Relaxed structures: HfNb2N3

In HfNb2N3, every Hf atom was replaced by Ti or Zr. Each began in the structure of HfNb2N3, and the atoms and the lattice relaxed within its symmetry.

TiNb2N3 (I4/mmm), unstable to distortion according to a learned potential, relaxed in r2SCAN (VASP):
{"group": "I4/mmm", "cell": {"a": 3.083, "c": 13.083}, "sites": [["N", "2a", 0, 0, 0], ["N", "4e", 0, 0, 0.3415], ["Nb", "4e", 0, 0, 0.1716], ["Ti", "2b", 0, 0, 0.5]]}

ZrNb2N3 (I4/mmm), unstable to distortion according to a learned potential, relaxed in r2SCAN (VASP):
{"group": "I4/mmm", "cell": {"a": 3.156, "c": 13.565}, "sites": [["N", "2a", 0, 0, 0], ["N", "4e", 0, 0, 0.3382], ["Nb", "4e", 0, 0, 0.1776], ["Zr", "2b", 0, 0, 0.5]]}

ZrNb2N3 (I4/mmm), unstable to distortion according to a learned potential, relaxed in PBEsol (Quantum ESPRESSO):
{"group": "I4/mmm", "cell": {"a": 3.136, "c": 13.34}, "sites": [["N", "2a", 0, 0, 0], ["N", "4e", 0, 0, 0.3344], ["Nb", "4e", 0, 0, 0.1725], ["Zr", "2b", 0, 0, 0.5]]}

TiNb2N3 (I4/mmm), held on the lattice of HfNb2N3, relaxed in r2SCAN (VASP):
{"group": "I4/mmm", "cell": {"a": 3.134, "c": 13.567}, "sites": [["N", "2a", 0, 0, 0], ["N", "4e", 0, 0, 0.3429], ["Nb", "4e", 0, 0, 0.1745], ["Ti", "2b", 0, 0, 0.5]]}

TiNb2N3 (I4/mmm), held on the lattice of HfNb2N3, relaxed in PBEsol (Quantum ESPRESSO):
{"group": "I4/mmm", "cell": {"a": 3.123, "c": 13.351}, "sites": [["N", "2a", 0, 0, 0], ["N", "4e", 0, 0, 0.3379], ["Nb", "4e", 0, 0, 0.1675], ["Ti", "2b", 0, 0, 0.5]]}
